Ti3TaAl4 (C2/m)

The starting structure is that of TiAl (P4/mmm), with 1/4 of the Ti replaced by Ta in one ordered arrangement.

The geometry is from r2SCAN (500 eV cutoff) under symmetry constraints. Values from the hybrid HSE06 follow a separate relaxation.

Computing times, on virtual CPUs of a shared AMD EPYC server
Method | k-points | One run
r2SCAN | 8×8×8 | 91 s on 1 CPU
r2SCAN+SOC | 8×8×8 | 1.9 min on 2 CPUs
HSE06 | 7×7×7 | 89 s on 4 CPUs
HISS | 7×7×7 | 68 s on 4 CPUs
One run is the wall time to compute the 8-atom cell from scratch, at fixed geometry with those k-points, plus any analysis of its bands, orbitals and charges, which differs between methods.

The resistivity is only the part that phonons cause in a perfect, ordered crystal, by the Boltzmann equation with harmonic phonons and no thermal expansion. In tests, half of 74 compounds measured 1.1 to 2 times r2SCAN's value, or 1.2 to 2.1 times PBEsol's, in part from their defects. A quarter measured more, carbides often several times as much, and a few about a third less than was computed. Spin-orbit coupling is left out, and can matter with Ta: in tests with Ta, W, Re, Ir and Pt, leaving it out put the resistivity 4 to 36% low. The mean over directions is the inverse of the mean conductivity, and is near a polycrystal's value. HSE06 tends to make a metal's bands too wide and its moments too large, so a GGA is often nearer to measurement.

data_Ti3TaAl4
_symmetry_space_group_name_H-M 'C2/m'
_symmetry_Int_Tables_number 12
_cell_length_a 9.907
_cell_length_b 5.624
_cell_length_c 4.956
_cell_angle_alpha 90
_cell_angle_beta 110.82
_cell_angle_gamma 90
loop_
_atom_site_label
_atom_site_fract_x
_atom_site_fract_y
_atom_site_fract_z
Al1 0 0.2485 0
Al2 0.25 0.25 0.5
Ti1 0.7494 0 0.003
Ti2 0 0 0.5
Ta1 0 0.5 0.5

At 0 K, r2SCAN finds no imaginary vibration in a supercell of 64 atoms.

Property | r2SCAN | HSE06
Formation energy (eV/atom) | −0.420 | −0.425
Volume per atom (Å³) | 16.13 | 16.13
Resistivity from phonons at 300 K (mean over directions), in μΩ cm | 20.0 | n/a

It has no band gap in r2SCAN, and the states at the Fermi level are mainly Ti d. It has none in HSE06 or HISS either. The force field EAM disagrees on the volume per atom, giving 17.43 Å³.